Relaxed structures: TiPt4Ni3Si8

In TiPt4Ni3Si8, one Pt atom in 8 (site 2 of 4) was replaced by Co, Ru or Au. All runs used one cell of 32 atoms, in which the atoms and the lattice relaxed.

TiPt4Ni3Si8 (Pm), relaxed in r2SCAN:
{"group": "Pm", "cell": {"a": 5.973, "b": 3.49, "c": 10.806, "beta": 90.56}, "sites": [["Ni", "1a", 0.7015, 0, 0.7524], ["Ni", "1a", 0.8052, 0, 0.9969], ["Ni", "1b", 0.1996, 0.5, 0.5034], ["Pt", "1a", 0.6754, 0, 0.2501], ["Pt", "1a", 0.8086, 0, 0.5098], ["Pt", "1b", 0.1916, 0.5, 0.9997], ["Pt", "1b", 0.3129, 0.5, 0.7479], ["Si", "1a", 0.0622, 0, 0.8397], ["Si", "1a", 0.0696, 0, 0.3456], ["Si", "1a", 0.4159, 0, 0.5925], ["Si", "1a", 0.4449, 0, 0.0683], ["Si", "1b", 0.5669, 0.5, 0.4207], ["Si", "1b", 0.611, 0.5, 0.903], ["Si", "1b", 0.9083, 0.5, 0.1633], ["Si", "1b", 0.9209, 0.5, 0.6636], ["Ti", "1b", 0.3054, 0.5, 0.2432]]}

TiPt4Ni3Si8 (Pm), relaxed in PBEsol:
{"group": "Pm", "cell": {"a": 5.917, "b": 3.488, "c": 10.77, "beta": 90.65}, "sites": [["Ni", "1a", 0.6981, 0, 0.7531], ["Ni", "1a", 0.8087, 0, 0.9986], ["Ni", "1b", 0.1957, 0.5, 0.5024], ["Pt", "1a", 0.6742, 0, 0.252], ["Pt", "1a", 0.8105, 0, 0.5105], ["Pt", "1b", 0.1894, 0.5, 0.9984], ["Pt", "1b", 0.3151, 0.5, 0.7474], ["Si", "1a", 0.0639, 0, 0.8394], ["Si", "1a", 0.075, 0, 0.3465], ["Si", "1a", 0.4127, 0, 0.5916], ["Si", "1a", 0.4436, 0, 0.0686], ["Si", "1b", 0.5668, 0.5, 0.4203], ["Si", "1b", 0.6158, 0.5, 0.9034], ["Si", "1b", 0.9058, 0.5, 0.1628], ["Si", "1b", 0.9179, 0.5, 0.664], ["Ti", "1b", 0.3068, 0.5, 0.2411]]}

Co substituting for Pt (site 2 of 4) in TiPt4Ni3Si8 (Pm), 1 in 8, relaxed in r2SCAN:
32
Lattice="-5.9171 3.4678 0.0211 5.9171 3.4678 -0.0211 0.0402 -3.4678 -10.8005" pbc="T T T"
Ni -4.735 0 -10.761
Ni 1.167 0 -10.794
Si 2.339 -1.729 -9.777
Si 2.339 1.729 -9.777
Si -0.346 0 -9.07
Si -0.334 3.468 -9.072
Ni -4.114 0 -8.103
Ni 1.801 0 -8.135
Pt -1.832 1.739 -8.076
Pt 4.085 1.729 -8.097
Si 0.494 -1.742 -7.17
Si 0.494 1.742 -7.17
Si -2.438 0 -6.379
Si 3.475 0 -6.377
Pt 1.147 0 -5.513
Pt 1.13 3.468 -5.472
Ni -1.163 1.737 -5.424
Ni 4.754 1.731 -5.445
Si -3.366 1.699 -4.494
Si 2.551 1.769 -4.515
Si -0.423 0 -3.754
Si -0.274 3.468 -3.579
Pt -4.012 3.468 -2.688
Co 1.968 3.468 -2.719
Ti -1.818 1.712 -2.609
Ti 4.099 1.756 -2.63
Si 0.617 1.848 -1.807
Si 0.617 5.087 -1.807
Si 3.222 3.468 -0.833
Si -2.628 3.468 -0.739
Pt -1.127 1.714 -0.02
Pt -1.127 5.221 -0.02

Co substituting for Pt (site 2 of 4) in TiPt4Ni3Si8 (Pm), 1 in 8, relaxed in PBEsol:
32
Lattice="-5.8687 3.4595 0.0257 5.8687 3.4595 -0.0257 0.0484 -3.4595 -10.7703" pbc="T T T"
Si 2.303 -1.728 -9.754
Si 2.303 1.728 -9.754
Si -0.347 0 -9.041
Si -0.329 3.46 -9.047
Ni -4.054 0 -8.085
Ni 1.809 0 -8.12
Pt 4.046 1.723 -8.071
Pt -1.823 1.737 -8.045
Si 0.511 -1.738 -7.154
Si 0.511 1.738 -7.154
Si -2.393 0 -6.35
Si 3.466 0 -6.353
Pt 1.135 0 -5.504
Pt 1.118 3.46 -5.469
Ni -1.127 1.738 -5.393
Ni 4.742 1.721 -5.419
Si -3.336 1.69 -4.468
Si 2.533 1.77 -4.493
Si -0.445 0 -3.753
Si -0.3 3.46 -3.588
Pt -3.973 3.46 -2.695
Co 1.966 3.46 -2.734
Ti -1.807 1.708 -2.581
Ti 4.062 1.752 -2.607
Si 0.624 1.846 -1.8
Si 0.624 5.073 -1.8
Si 3.2 3.46 -0.836
Si -2.6 3.46 -0.74
Pt -1.108 1.71 -0.006
Ni -4.756 3.46 0.017
Ni 1.098 3.46 -0.005
Pt -1.108 5.209 -0.006

Ru substituting for Pt (site 2 of 4) in TiPt4Ni3Si8 (Pm), 1 in 8, relaxed in r2SCAN:
32
Lattice="-5.9744 3.4537 0.0139 5.9636 3.4349 -0.0234 0.0414 -3.4292 -10.8734" pbc="T T T"
Pt -1.147 -1.712 -10.845
Ni -4.789 -0.007 -10.822
Ni 1.173 0.002 -10.846
Si 2.343 -1.738 -9.8
Si 2.339 1.735 -9.809
Si -0.345 0.018 -9.12
Si -0.345 3.46 -9.131
Ni 1.8 0.013 -8.19
Ni -4.165 0.019 -8.134
Pt -1.859 1.741 -8.132
Pt 4.104 1.728 -8.141
Si 0.475 -1.716 -7.217
Si 0.466 1.741 -7.21
Si -2.473 0.027 -6.423
Si 3.474 0.008 -6.442
Pt 1.129 0.001 -5.549
Ni 4.784 1.72 -5.489
Ni -1.197 1.762 -5.459
Pt 1.13 3.464 -5.522
Si 2.617 1.741 -4.621
Si -3.43 1.741 -4.519
Si -0.444 0.085 -3.773
Si -0.333 3.414 -3.642
Ru 2.012 3.276 -2.72
Pt -4.059 3.647 -2.716
Ti -1.96 1.729 -2.615
Ti 4.189 1.758 -2.648
Si 0.677 5.118 -1.851
Si 0.42 1.795 -1.768
Si 3.271 3.394 -0.728
Si -2.682 3.486 -0.749
Pt -1.103 5.175 -0.033

Ru substituting for Pt (site 2 of 4) in TiPt4Ni3Si8 (Pm), 1 in 8, relaxed in PBEsol:
32
Lattice="-5.9352 3.4343 0.021 5.9249 3.4164 -0.0298 0.0532 -3.4113 -10.8624" pbc="T T T"
Ni 1.161 0.004 -10.854
Pt -1.124 -1.705 -10.814
Ni -4.766 0 -10.832
Si 2.313 -1.726 -9.794
Si 2.313 1.729 -9.806
Si -0.336 0.018 -9.11
Si -0.334 3.439 -9.121
Ni 1.814 0.012 -8.183
Ni -4.112 0.016 -8.123
Pt -1.851 1.732 -8.119
Pt 4.074 1.718 -8.132
Si 0.493 -1.708 -7.215
Si 0.482 1.729 -7.207
Si -2.431 0.027 -6.407
Si 3.469 0.007 -6.434
Pt 1.121 0.001 -5.548
Ni 4.786 1.707 -5.476
Pt 1.126 3.443 -5.523
Ni -1.164 1.757 -5.442
Si 2.621 1.73 -4.619
Si -3.406 1.73 -4.492
Si -0.461 0.092 -3.778
Si -0.355 3.384 -3.658
Ru 2.006 3.238 -2.739
Pt -4.02 3.644 -2.728
Ti -1.963 1.718 -2.585
Ti 4.172 1.747 -2.632
Si 0.414 1.783 -1.752
Si 0.697 5.093 -1.849
Si 3.252 3.369 -0.735
Si -2.663 3.471 -0.748
Pt -1.081 5.144 -0.02

Au substituting for Pt (site 2 of 4) in TiPt4Ni3Si8 (Pm), 1 in 8, relaxed in r2SCAN:
32
Lattice="-5.9469 3.5194 0.0411 5.9469 3.5194 -0.0411 0.0769 -3.5194 -10.8448" pbc="T T T"
Pt -1.082 -1.748 -10.805
Ni 1.239 0 -10.812
Pt -1.082 1.748 -10.805
Ni -4.727 0 -10.743
Si 2.377 -1.76 -9.813
Si 2.377 1.76 -9.813
Si -0.315 0 -9.092
Si -0.323 3.519 -9.086
Ni 1.833 0 -8.179
Ni -4.115 0 -8.134
Pt -1.804 1.76 -8.09
Pt 4.143 1.76 -8.131
Si 0.539 -1.758 -7.205
Si 0.539 1.758 -7.205
Si 3.535 0 -6.464
Si -2.419 0 -6.414
Pt 1.182 0 -5.551
Ni -1.134 1.75 -5.466
Ni 4.813 1.77 -5.508
Pt 1.201 3.519 -5.55
Si 2.628 1.73 -4.604
Si -3.319 1.79 -4.563
Si -0.503 3.519 -3.901
Si -0.409 0 -3.779
Ti 4.172 1.751 -2.667
Pt -3.994 3.519 -2.682
Au 1.929 3.519 -2.738
Ti -1.774 1.769 -2.626
Si 0.568 1.702 -1.68
Si 0.568 5.337 -1.68
Si -2.651 3.519 -0.72
Si 3.338 3.519 -0.744

Au substituting for Pt (site 2 of 4) in TiPt4Ni3Si8 (Pm), 1 in 8, relaxed in PBEsol:
32
Lattice="-5.8913 3.5124 0.0422 5.8913 3.5124 -0.0422 0.0784 -3.5124 -10.8153" pbc="T T T"
Pt -1.054 -1.743 -10.762
Ni 1.209 0 -10.799
Pt -1.054 1.743 -10.762
Ni -4.698 0 -10.726
Si 2.332 -1.755 -9.79
Si 2.332 1.755 -9.79
Si -0.317 0 -9.063
Si -0.328 3.512 -9.059
Ni 1.839 0 -8.163
Ni -4.054 0 -8.118
Pt -1.8 1.755 -8.063
Pt 4.092 1.757 -8.105
Si 0.553 -1.757 -7.19
Si 0.553 1.757 -7.19
Si -2.38 0 -6.386
Si 3.52 0 -6.439
Pt 1.158 0 -5.544
Ni 4.792 1.765 -5.484
Pt 1.174 3.512 -5.54
Ni -1.099 1.747 -5.442
Si 2.605 1.726 -4.587
Si -3.287 1.786 -4.545
Si -0.517 3.512 -3.872
Si -0.433 0 -3.773
Au 1.919 3.512 -2.754
Pt -3.952 3.512 -2.698
Ti 4.12 1.75 -2.639
Ti -1.771 1.763 -2.596
Si 0.575 1.704 -1.683
Si 0.575 5.321 -1.683
Si -2.618 3.512 -0.725
Si 3.315 3.512 -0.749
